Relaxed structures: HfZrNbN3

In HfZrNbN3, one Hf atom in 8 was replaced by Ti, Sn or W. All runs used one cell of 48 atoms, in which the atoms and the lattice relaxed.

HfZrNbN3 (P-6m2), relaxed in HSE06:
{"group": "P-6m2", "cell": {"a": 3.086, "c": 16.385}, "sites": [["Hf", "2h", "1/3", "2/3", 0.1686], ["N", "2i", "2/3", "1/3", 0.081], ["N", "2i", "2/3", "1/3", 0.2483], ["N", "2i", "2/3", "1/3", 0.4193], ["Nb", "1a", 0, 0, 0], ["Nb", "1d", "1/3", "2/3", 0.5], ["Zr", "2g", 0, 0, 0.3314]]}

Ti substituting for Hf in HfZrNbN3 (P-6m2), 1 in 8, relaxed in r2SCAN:
{"group": "P3m1", "cell": {"a": 6.177, "c": 16.459}, "sites": [["Hf", "1a", 0, 0, 0.8325], ["Hf", "3d", 0.0015, 0.5007, 0.1672], ["Hf", "3d", 0.5002, 0.0003, 0.8324], ["N", "1c", "2/3", "1/3", 0.0816], ["N", "1c", "2/3", "1/3", 0.2464], ["N", "1c", "2/3", "1/3", 0.4186], ["N", "1c", "2/3", "1/3", 0.5803], ["N", "1c", "2/3", "1/3", 0.7527], ["N", "1c", "2/3", "1/3", 0.9194], ["N", "3d", 0.1648, 0.3297, 0.0822], ["N", "3d", 0.1652, 0.3304, 0.2464], ["N", "3d", 0.1666, 0.3332, 0.9195], ["N", "3d", 0.1666, 0.3333, 0.5804], ["N", "3d", 0.1667, 0.3333, 0.4186], ["N", "3d", 0.1667, 0.3335, 0.7528], ["Nb", "1a", 0, 0, 0.4995], ["Nb", "1b", "1/3", "2/3", 0.0005], ["Nb", "3d", 0.3317, 0.1659, 0.0011], ["Nb", "3d", 0.5001, 0.0002, 0.4994], ["Ti", "1a", 0, 0, 0.1721], ["Zr", "1b", "1/3", "2/3", 0.3306], ["Zr", "1b", "1/3", "2/3", 0.6688], ["Zr", "3d", 0.3329, 0.1665, 0.33], ["Zr", "3d", 0.3333, 0.1666, 0.6689]]}

Ti substituting for Hf in HfZrNbN3 (P-6m2), 1 in 8, relaxed in PBEsol:
{"group": "P3m1", "cell": {"a": 6.141, "c": 16.321}, "sites": [["Hf", "1a", 0, 0, 0.8328], ["Hf", "3d", 0.0011, 0.5005, 0.1671], ["Hf", "3d", 0.5001, 0.0002, 0.8327], ["N", "1c", "2/3", "1/3", 0.0811], ["N", "1c", "2/3", "1/3", 0.247], ["N", "1c", "2/3", "1/3", 0.419], ["N", "1c", "2/3", "1/3", 0.5798], ["N", "1c", "2/3", "1/3", 0.7523], ["N", "1c", "2/3", "1/3", 0.92], ["N", "3d", 0.1643, 0.3286, 0.0819], ["N", "3d", 0.1649, 0.3298, 0.2467], ["N", "3d", 0.1666, 0.3333, 0.5799], ["N", "3d", 0.1667, 0.3334, 0.9202], ["N", "3d", 0.1667, 0.3334, 0.7523], ["N", "3d", 0.1667, 0.3335, 0.419], ["Nb", "1a", 0, 0, 0.4994], ["Nb", "1b", "1/3", "2/3", 0.0008], ["Nb", "3d", 0.3318, 0.1659, 0.0011], ["Nb", "3d", 0.5001, 0.0002, 0.4994], ["Ti", "1a", 0, 0, 0.1715], ["Zr", "1b", "1/3", "2/3", 0.3306], ["Zr", "1b", "1/3", "2/3", 0.6685], ["Zr", "3d", 0.3328, 0.1664, 0.3303], ["Zr", "3d", 0.3333, 0.1666, 0.6685]]}

Ti substituting for Hf in HfZrNbN3 (P-6m2), 1 in 8, relaxed in HSE06:
{"group": "P3m1", "cell": {"a": 6.157, "c": 16.347}, "sites": [["Hf", "1a", 0, 0, 0.8321], ["Hf", "3d", 0.0011, 0.5006, 0.1675], ["Hf", "3d", 0.5002, 0.0003, 0.8321], ["N", "1c", "2/3", "1/3", 0.0815], ["N", "1c", "2/3", "1/3", 0.2471], ["N", "1c", "2/3", "1/3", 0.4185], ["N", "1c", "2/3", "1/3", 0.5802], ["N", "1c", "2/3", "1/3", 0.752], ["N", "1c", "2/3", "1/3", 0.9196], ["N", "3d", 0.1644, 0.3288, 0.0823], ["N", "3d", 0.1649, 0.3299, 0.247], ["N", "3d", 0.1666, 0.3331, 0.9197], ["N", "3d", 0.1667, 0.3333, 0.5803], ["N", "3d", 0.1667, 0.3334, 0.4185], ["N", "3d", 0.1667, 0.3334, 0.7521], ["Nb", "1a", 0, 0, 0.4994], ["Nb", "1b", "1/3", "2/3", 0.0007], ["Nb", "3d", 0.3316, 0.1658, 0.0012], ["Nb", "3d", 0.5001, 0.0002, 0.4993], ["Ti", "1a", 0, 0, 0.1732], ["Zr", "1b", "1/3", "2/3", 0.3306], ["Zr", "1b", "1/3", "2/3", 0.6687], ["Zr", "3d", 0.3331, 0.1665, 0.3302], ["Zr", "3d", 0.3333, 0.1667, 0.6687]]}

Sn substituting for Hf in HfZrNbN3 (P-6m2), 1 in 8, relaxed in r2SCAN:
{"group": "P3m1", "cell": {"a": 6.204, "c": 16.598}, "sites": [["Hf", "1a", 0, 0, 0.8313], ["Hf", "3d", 0.0043, 0.5021, 0.1674], ["Hf", "3d", 0.5001, 0.0003, 0.8312], ["N", "1c", "2/3", "1/3", 0.0798], ["N", "1c", "2/3", "1/3", 0.2466], ["N", "1c", "2/3", "1/3", 0.4213], ["N", "1c", "2/3", "1/3", 0.5816], ["N", "1c", "2/3", "1/3", 0.7527], ["N", "1c", "2/3", "1/3", 0.9174], ["N", "3d", 0.1651, 0.3303, 0.9162], ["N", "3d", 0.1658, 0.3316, 0.4218], ["N", "3d", 0.1668, 0.3335, 0.5818], ["N", "3d", 0.167, 0.3341, 0.7523], ["N", "3d", 0.1733, 0.3467, 0.2525], ["N", "3d", 0.1765, 0.353, 0.0749], ["Nb", "1a", 0, 0, 0.5011], ["Nb", "1b", "1/3", "2/3", 0.9944], ["Nb", "3d", 0.3341, 0.1671, 0.9981], ["Nb", "3d", 0.5002, 0.0005, 0.5015], ["Sn", "1a", 0, 0, 0.168], ["Zr", "1b", "1/3", "2/3", 0.3364], ["Zr", "1b", "1/3", "2/3", 0.6689], ["Zr", "3d", 0.3331, 0.1665, 0.6692], ["Zr", "3d", 0.334, 0.167, 0.3333]]}

Sn substituting for Hf in HfZrNbN3 (P-6m2), 1 in 8, relaxed in PBEsol:
{"group": "P3m1", "cell": {"a": 6.169, "c": 16.455}, "sites": [["Hf", "1a", 0, 0, 0.8315], ["Hf", "3d", 0.0041, 0.5021, 0.1674], ["Hf", "3d", 0.5002, 0.0004, 0.8314], ["N", "1c", "2/3", "1/3", 0.0795], ["N", "1c", "2/3", "1/3", 0.2472], ["N", "1c", "2/3", "1/3", 0.4215], ["N", "1c", "2/3", "1/3", 0.5811], ["N", "1c", "2/3", "1/3", 0.7523], ["N", "1c", "2/3", "1/3", 0.9182], ["N", "3d", 0.1648, 0.3297, 0.9168], ["N", "3d", 0.1656, 0.3312, 0.4221], ["N", "3d", 0.1668, 0.3336, 0.5812], ["N", "3d", 0.167, 0.3341, 0.7518], ["N", "3d", 0.1735, 0.347, 0.2529], ["N", "3d", 0.1766, 0.3531, 0.0746], ["Nb", "1a", 0, 0, 0.5011], ["Nb", "1b", "1/3", "2/3", 0.994], ["Nb", "3d", 0.334, 0.167, 0.9982], ["Nb", "3d", 0.5003, 0.0005, 0.5014], ["Sn", "1a", 0, 0, 0.1675], ["Zr", "1b", "1/3", "2/3", 0.3372], ["Zr", "1b", "1/3", "2/3", 0.6686], ["Zr", "3d", 0.3331, 0.1665, 0.6688], ["Zr", "3d", 0.3343, 0.1672, 0.3335]]}

Sn substituting for Hf in HfZrNbN3 (P-6m2), 1 in 8, relaxed in HSE06:
{"group": "P3m1", "cell": {"a": 6.185, "c": 16.487}, "sites": [["Hf", "1a", 0, 0, 0.831], ["Hf", "3d", 0.0042, 0.5021, 0.1678], ["Hf", "3d", 0.5002, 0.0003, 0.8309], ["N", "1c", "2/3", "1/3", 0.0794], ["N", "1c", "2/3", "1/3", 0.2472], ["N", "1c", "2/3", "1/3", 0.4214], ["N", "1c", "2/3", "1/3", 0.5817], ["N", "1c", "2/3", "1/3", 0.7521], ["N", "1c", "2/3", "1/3", 0.9175], ["N", "3d", 0.1651, 0.3302, 0.9163], ["N", "3d", 0.1657, 0.3315, 0.4219], ["N", "3d", 0.1668, 0.3335, 0.5818], ["N", "3d", 0.1671, 0.3342, 0.7517], ["N", "3d", 0.1735, 0.3469, 0.2531], ["N", "3d", 0.1771, 0.3542, 0.0745], ["Nb", "1a", 0, 0, 0.5012], ["Nb", "1b", "1/3", "2/3", 0.9943], ["Nb", "3d", 0.334, 0.167, 0.9982], ["Nb", "3d", 0.5003, 0.0006, 0.5015], ["Sn", "1a", 0, 0, 0.1681], ["Zr", "1b", "1/3", "2/3", 0.3366], ["Zr", "1b", "1/3", "2/3", 0.6688], ["Zr", "3d", 0.3331, 0.1665, 0.6691], ["Zr", "3d", 0.3336, 0.1668, 0.3333]]}

W substituting for Hf in HfZrNbN3 (P-6m2), 1 in 8, relaxed in r2SCAN:
{"group": "P3m1", "cell": {"a": 6.159, "c": 16.557}, "sites": [["Hf", "1a", 0, 0, 0.8321], ["Hf", "3d", 0.0001, 0.5001, 0.8319], ["Hf", "3d", 0.5007, 0.0014, 0.1668], ["N", "1c", "2/3", "1/3", 0.0802], ["N", "1c", "2/3", "1/3", 0.247], ["N", "1c", "2/3", "1/3", 0.4199], ["N", "1c", "2/3", "1/3", 0.5807], ["N", "1c", "2/3", "1/3", 0.7527], ["N", "1c", "2/3", "1/3", 0.9183], ["N", "3d", 0.1623, 0.3247, 0.082], ["N", "3d", 0.1638, 0.3276, 0.2471], ["N", "3d", 0.1665, 0.3331, 0.7527], ["N", "3d", 0.1666, 0.3332, 0.5808], ["N", "3d", 0.1673, 0.3346, 0.9188], ["N", "3d", 0.1676, 0.3352, 0.4195], ["Nb", "1a", 0, 0, 0.4998], ["Nb", "1b", "1/3", "2/3", 0], ["Nb", "3d", 0.0003, 0.5001, 0.5], ["Nb", "3d", 0.3327, 0.1663, 0.9995], ["W", "1a", 0, 0, 0.1678], ["Zr", "1b", "1/3", "2/3", 0.3317], ["Zr", "1b", "1/3", "2/3", 0.669], ["Zr", "3d", 0.332, 0.166, 0.3323], ["Zr", "3d", 0.3332, 0.1666, 0.6689]]}

W substituting for Hf in HfZrNbN3 (P-6m2), 1 in 8, relaxed in PBEsol:
{"group": "P3m1", "cell": {"a": 6.124, "c": 16.409}, "sites": [["Hf", "1a", 0, 0, 0.8326], ["Hf", "3d", 0.0002, 0.5001, 0.8322], ["Hf", "3d", 0.5008, 0.0015, 0.1666], ["N", "1c", "2/3", "1/3", 0.0799], ["N", "1c", "2/3", "1/3", 0.2475], ["N", "1c", "2/3", "1/3", 0.42], ["N", "1c", "2/3", "1/3", 0.5802], ["N", "1c", "2/3", "1/3", 0.7522], ["N", "1c", "2/3", "1/3", 0.919], ["N", "3d", 0.1616, 0.3232, 0.082], ["N", "3d", 0.1635, 0.327, 0.2471], ["N", "3d", 0.1665, 0.3331, 0.7522], ["N", "3d", 0.1666, 0.3331, 0.5802], ["N", "3d", 0.1675, 0.3349, 0.9196], ["N", "3d", 0.1676, 0.3351, 0.4196], ["Nb", "1a", 0, 0, 0.4996], ["Nb", "1b", "1/3", "2/3", 0.0005], ["Nb", "3d", 0.0002, 0.5001, 0.4999], ["Nb", "3d", 0.3328, 0.1664, 0.9997], ["W", "1a", 0, 0, 0.1681], ["Zr", "1b", "1/3", "2/3", 0.3316], ["Zr", "1b", "1/3", "2/3", 0.6686], ["Zr", "3d", 0.3326, 0.1663, 0.3325], ["Zr", "3d", 0.3332, 0.1666, 0.6686]]}

W substituting for Hf in HfZrNbN3 (P-6m2), 1 in 8, relaxed in HSE06:
{"group": "P3m1", "cell": {"a": 6.138, "c": 16.444}, "sites": [["Hf", "1a", 0, 0, 0.8317], ["Hf", "3d", 0.0001, 0.5001, 0.8314], ["Hf", "3d", 0.5008, 0.0016, 0.167], ["N", "1c", "2/3", "1/3", 0.0796], ["N", "1c", "2/3", "1/3", 0.2477], ["N", "1c", "2/3", "1/3", 0.4202], ["N", "1c", "2/3", "1/3", 0.5809], ["N", "1c", "2/3", "1/3", 0.752], ["N", "1c", "2/3", "1/3", 0.9182], ["N", "3d", 0.1624, 0.3248, 0.0816], ["N", "3d", 0.1636, 0.3272, 0.2478], ["N", "3d", 0.1665, 0.333, 0.7521], ["N", "3d", 0.1666, 0.3332, 0.581], ["N", "3d", 0.1672, 0.3345, 0.9187], ["N", "3d", 0.1678, 0.3357, 0.4197], ["Nb", "1a", 0, 0, 0.4999], ["Nb", "1b", "1/3", "2/3", 0], ["Nb", "3d", 0.0004, 0.5002, 0.5001], ["Nb", "3d", 0.3325, 0.1663, 0.9995], ["W", "1a", 0, 0, 0.1679], ["Zr", "1b", "1/3", "2/3", 0.3318], ["Zr", "1b", "1/3", "2/3", 0.6688], ["Zr", "3d", 0.3311, 0.1655, 0.3326], ["Zr", "3d", 0.3332, 0.1666, 0.6688]]}
